Relaxed structures: Mg2Pb3S4Se

In Mg2Pb3S4Se, every Pb atom was replaced by Cd or Sn. Each began in the structure of Mg2Pb3S4Se, and the atoms and the lattice relaxed within its symmetry.

Mg2Sn3S4Se (Imm2), held on the lattice of Mg2Pb3S4Se, relaxed in PBEsol (GPAW):
{"group": "Imm2", "cell": {"a": 3.956, "b": 5.777, "c": 20.25}, "sites": [["Mg", "2a", 0, 0, 0.2088], ["Mg", "2a", 0, 0, 0.3989], ["S", "2b", 0, 0.5, 0.1993], ["S", "2b", 0, 0.5, 0.3986], ["S", "2b", 0, 0.5, 0.8005], ["S", "2b", 0, 0.5, 0.9812], ["Se", "2b", 0, 0.5, 0.6161], ["Sn", "2a", 0, 0, 0.6024], ["Sn", "2a", 0, 0, 0.7992], ["Sn", "2a", 0, 0, 0.995]]}
